Relaxed structures: W2VS3Se3

Biaxial strain was applied to W2VS3Se3 in the (100) plane. Positive strain is tensile. Indices refer to the conventional cell of the ordered crystal (Cm). The atoms and the rest of the lattice relaxed, so that the only stress is the imposed one.

W2VS3Se3 (Cm), relaxed in r2SCAN+D3(BJ) (VASP):
{"group": "Cm", "cell": {"a": 15.501, "b": 3.243, "c": 7.348, "beta": 112.25}, "sites": [["S", "2a", 0.059, 0, 0.3578], ["S", "2a", 0.1659, 0, 0.0988], ["S", "2a", 0.2209, 0.5, 0.6771], ["Se", "2a", 0.0072, 0.5, 0.7486], ["Se", "2a", 0.3343, 0.5, 0.407], ["Se", "2a", 0.3829, 0, 0.0373], ["V", "2a", 0.163, 0.5, 0.3288], ["W", "2a", 0.0015, 0, 0.0067], ["W", "2a", 0.3332, 0, 0.6679]]}

W2VS3Se3 (Cm), -3% biaxial strain in the (100) plane, relaxed in r2SCAN+D3(BJ) (VASP):
{"group": "Cm", "cell": {"a": 15.772, "b": 3.146, "c": 7.128, "beta": 111.63}, "sites": [["S", "2a", 0.277, 0, 0.3115], ["S", "2a", 0.3368, 0.5, 0.9129], ["S", "2a", 0.4377, 0.5, 0.6323], ["Se", "2a", 0.1131, 0.5, 0.9504], ["Se", "2a", 0.17, 0, 0.6038], ["Se", "2a", 0.4967, 0, 0.2657], ["V", "2a", 0.3365, 0, 0.6705], ["W", "2a", 0.1666, 0.5, 0.3296], ["W", "2a", 0.4977, 0.5, 0.9933]]}

W2VS3Se3 (Cm), -3% biaxial strain in the (100) plane, relaxed in rev-vdW-DF2 (VASP):
{"group": "Cm", "cell": {"a": 15.745, "b": 3.148, "c": 7.127, "beta": 111.57}, "sites": [["S", "2a", 0.0617, 0, 0.3689], ["S", "2a", 0.164, 0, 0.0861], ["S", "2a", 0.222, 0.5, 0.69], ["Se", "2a", 0.0042, 0.5, 0.7319], ["Se", "2a", 0.3309, 0.5, 0.3945], ["Se", "2a", 0.3858, 0, 0.0514], ["V", "2a", 0.1639, 0.5, 0.3302], ["W", "2a", 0.0023, 0, 0.0065], ["W", "2a", 0.3332, 0, 0.6705]]}

W2VS3Se3 (Cm), -1.5% biaxial strain in the (100) plane, relaxed in r2SCAN+D3(BJ) (VASP):
{"group": "Cm", "cell": {"a": 15.588, "b": 3.194, "c": 7.238, "beta": 111.78}, "sites": [["S", "2a", 0.0602, 0, 0.3624], ["S", "2a", 0.1649, 0, 0.0934], ["S", "2a", 0.2216, 0.5, 0.6824], ["Se", "2a", 0.0057, 0.5, 0.7419], ["Se", "2a", 0.3327, 0.5, 0.402], ["Se", "2a", 0.3844, 0, 0.043], ["V", "2a", 0.1633, 0.5, 0.3292], ["W", "2a", 0.0019, 0, 0.0067], ["W", "2a", 0.3333, 0, 0.6691]]}

W2VS3Se3 (Cm), -1.5% biaxial strain in the (100) plane, relaxed in rev-vdW-DF2 (VASP):
{"group": "Cm", "cell": {"a": 15.574, "b": 3.197, "c": 7.237, "beta": 111.75}, "sites": [["S", "2a", 0.0598, 0, 0.3638], ["S", "2a", 0.1656, 0, 0.0924], ["S", "2a", 0.2207, 0.5, 0.6839], ["Se", "2a", 0.0066, 0.5, 0.7397], ["Se", "2a", 0.3335, 0.5, 0.4001], ["Se", "2a", 0.3833, 0, 0.0447], ["V", "2a", 0.1636, 0.5, 0.3299], ["W", "2a", 0.0018, 0, 0.0066], ["W", "2a", 0.3332, 0, 0.669]]}

W2VS3Se3 (Cm), +1.5% biaxial strain in the (100) plane, relaxed in r2SCAN+D3(BJ) (VASP):
{"group": "Cm", "cell": {"a": 15.446, "b": 3.292, "c": 7.458, "beta": 112.85}, "sites": [["S", "2a", 0.2795, 0, 0.3278], ["S", "2a", 0.3333, 0.5, 0.8961], ["S", "2a", 0.4419, 0.5, 0.6467], ["Se", "2a", 0.1182, 0.5, 0.968], ["Se", "2a", 0.1644, 0, 0.5882], ["Se", "2a", 0.4916, 0, 0.2451], ["V", "2a", 0.3373, 0, 0.6716], ["W", "2a", 0.1669, 0.5, 0.3331], ["W", "2a", 0.4989, 0.5, 0.9934]]}

W2VS3Se3 (Cm), +1.5% biaxial strain in the (100) plane, relaxed in rev-vdW-DF2 (VASP):
{"group": "Cm", "cell": {"a": 15.436, "b": 3.294, "c": 7.457, "beta": 112.83}, "sites": [["S", "2a", 0.2803, 0, 0.3264], ["S", "2a", 0.3326, 0.5, 0.8968], ["S", "2a", 0.4423, 0.5, 0.6452], ["Se", "2a", 0.1193, 0.5, 0.9664], ["Se", "2a", 0.1637, 0, 0.5901], ["Se", "2a", 0.4907, 0, 0.2471], ["V", "2a", 0.337, 0, 0.671], ["W", "2a", 0.1671, 0.5, 0.3334], ["W", "2a", 0.499, 0.5, 0.9936]]}

W2VS3Se3 (Cm), +3% biaxial strain in the (100) plane, relaxed in r2SCAN+D3(BJ) (VASP):
{"group": "Cm", "cell": {"a": 15.402, "b": 3.34, "c": 7.569, "beta": 113.51}, "sites": [["S", "2a", 0.0574, 0, 0.3489], ["S", "2a", 0.1675, 0, 0.1089], ["S", "2a", 0.22, 0.5, 0.6675], ["Se", "2a", 0.0095, 0.5, 0.7609], ["Se", "2a", 0.3367, 0.5, 0.4168], ["Se", "2a", 0.3808, 0, 0.0268], ["V", "2a", 0.1624, 0.5, 0.3279], ["W", "2a", 0.0008, 0, 0.0063], ["W", "2a", 0.3329, 0, 0.666]]}

W2VS3Se3 (Cm), +3% biaxial strain in the (100) plane, relaxed in rev-vdW-DF2 (VASP):
{"group": "Cm", "cell": {"a": 15.394, "b": 3.343, "c": 7.568, "beta": 113.49}, "sites": [["S", "2a", 0.2807, 0, 0.3313], ["S", "2a", 0.3318, 0.5, 0.8917], ["S", "2a", 0.443, 0.5, 0.6497], ["Se", "2a", 0.1203, 0.5, 0.9717], ["Se", "2a", 0.1625, 0, 0.5851], ["Se", "2a", 0.4897, 0, 0.2409], ["V", "2a", 0.3373, 0, 0.6715], ["W", "2a", 0.1674, 0.5, 0.3344], ["W", "2a", 0.4994, 0.5, 0.9938]]}

W2VS3Se3 (Cm), +3% biaxial strain in the (100) plane, other dimensions held, relaxed in r2SCAN+D3(BJ) (VASP):
{"group": "Cm", "cell": {"a": 15.57, "b": 3.34, "c": 7.569, "beta": 112.86}, "sites": [["S", "2a", 0.0583, 0, 0.3497], ["S", "2a", 0.1662, 0, 0.1071], ["S", "2a", 0.2211, 0.5, 0.6685], ["Se", "2a", 0.0078, 0.5, 0.7595], ["Se", "2a", 0.3354, 0.5, 0.4156], ["Se", "2a", 0.3824, 0, 0.0279], ["V", "2a", 0.1625, 0.5, 0.328], ["W", "2a", 0.0013, 0, 0.0072], ["W", "2a", 0.3329, 0, 0.6664]]}

W2VS3Se3 (Cm), +3% biaxial strain in the (100) plane, other dimensions held, relaxed in rev-vdW-DF2 (VASP):
{"group": "Cm", "cell": {"a": 15.557, "b": 3.343, "c": 7.568, "beta": 112.83}, "sites": [["S", "2a", 0.2796, 0, 0.3303], ["S", "2a", 0.3331, 0.5, 0.8935], ["S", "2a", 0.4421, 0.5, 0.6489], ["Se", "2a", 0.1187, 0.5, 0.9706], ["Se", "2a", 0.1639, 0, 0.5863], ["Se", "2a", 0.4913, 0, 0.2423], ["V", "2a", 0.3373, 0, 0.6713], ["W", "2a", 0.1673, 0.5, 0.3339], ["W", "2a", 0.4988, 0.5, 0.9929]]}
